Relaxed structures: TaNbN

In TaNbN, every N atom was replaced by C, Si or Ge. Each began in the structure of TaNbN, and the atoms and the lattice relaxed within its symmetry.

TaNbN (P3m1), relaxed in rVV10 (VASP):
{"group": "P3m1", "cell": {"a": 3.141, "c": 4.936}, "sites": [["N", "1a", 0, 0, 0.9954], ["Nb", "1b", "1/3", "2/3", 0.2576], ["Ta", "1c", "2/3", "1/3", 0.747]]}

TaNbN (P3m1), relaxed in r2SCAN (our DFT code):
{"group": "P3m1", "cell": {"a": 3.098, "c": 4.875}, "sites": [["N", "1a", 0, 0, 0.9968], ["Nb", "1b", "1/3", "2/3", 0.255], ["Ta", "1c", "2/3", "1/3", 0.7482]]}

TaNbC (P3m1), relaxed in rVV10 (VASP):
{"group": "P3m1", "cell": {"a": 3.155, "c": 5.013}, "sites": [["C", "1a", 0, 0, 0.9969], ["Nb", "1b", "1/3", "2/3", 0.2546], ["Ta", "1c", "2/3", "1/3", 0.7484]]}

TaNbSi (P3m1), relaxed in PBEsol (our DFT code):
{"group": "P3m1", "cell": {"a": 3.316, "c": 5.414}, "sites": [["Nb", "1b", "1/3", "2/3", 0.3078], ["Si", "1a", 0, 0, 0.001], ["Ta", "1c", "2/3", "1/3", 0.6912]]}

TaNbSi (P3m1), relaxed in rVV10 (VASP):
{"group": "P3m1", "cell": {"a": 3.385, "c": 5.483}, "sites": [["Nb", "1b", "1/3", "2/3", 0.3051], ["Si", "1a", 0, 0, 0.0006], ["Ta", "1c", "2/3", "1/3", 0.6943]]}

TaNbSi (P3m1), relaxed in r2SCAN (our DFT code):
{"group": "P3m1", "cell": {"a": 3.372, "c": 5.37}, "sites": [["Nb", "1b", "1/3", "2/3", 0.3024], ["Si", "1a", 0, 0, 0.0006], ["Ta", "1c", "2/3", "1/3", 0.697]]}

TaNbGe (P3m1), relaxed in PBEsol (our DFT code):
{"group": "P3m1", "cell": {"a": 3.305, "c": 5.629}, "sites": [["Ge", "1a", 0, 0, 0.0009], ["Nb", "1b", "1/3", "2/3", 0.3191], ["Ta", "1c", "2/3", "1/3", 0.6799]]}

TaNbGe (P3m1), relaxed in rVV10 (VASP):
{"group": "P3m1", "cell": {"a": 3.364, "c": 5.795}, "sites": [["Ge", "1a", 0, 0, 0.0009], ["Nb", "1b", "1/3", "2/3", 0.3207], ["Ta", "1c", "2/3", "1/3", 0.6784]]}

TaNbGe (P3m1), relaxed in r2SCAN (our DFT code):
{"group": "P3m1", "cell": {"a": 3.36, "c": 5.59}, "sites": [["Ge", "1a", 0, 0, 0.0004], ["Nb", "1b", "1/3", "2/3", 0.3151], ["Ta", "1c", "2/3", "1/3", 0.6845]]}

TaNbC (P3m1), held on the lattice of TaNbN, relaxed in PBEsol (our DFT code):
{"group": "P3m1", "cell": {"a": 3.1, "c": 4.802}, "sites": [["C", "1a", 0, 0, 0.999], ["Nb", "1b", "1/3", "2/3", 0.254], ["Ta", "1c", "2/3", "1/3", 0.7471]]}

TaNbC (P3m1), held on the lattice of TaNbN, relaxed in rVV10 (VASP):
{"group": "P3m1", "cell": {"a": 3.141, "c": 4.936}, "sites": [["C", "1a", 0, 0, 0.9972], ["Nb", "1b", "1/3", "2/3", 0.2559], ["Ta", "1c", "2/3", "1/3", 0.7469]]}

TaNbC (P3m1), held on the lattice of TaNbN, relaxed in r2SCAN (our DFT code):
{"group": "P3m1", "cell": {"a": 3.098, "c": 4.876}, "sites": [["C", "1a", 0, 0, 0.9982], ["Nb", "1b", "1/3", "2/3", 0.2547], ["Ta", "1c", "2/3", "1/3", 0.7471]]}
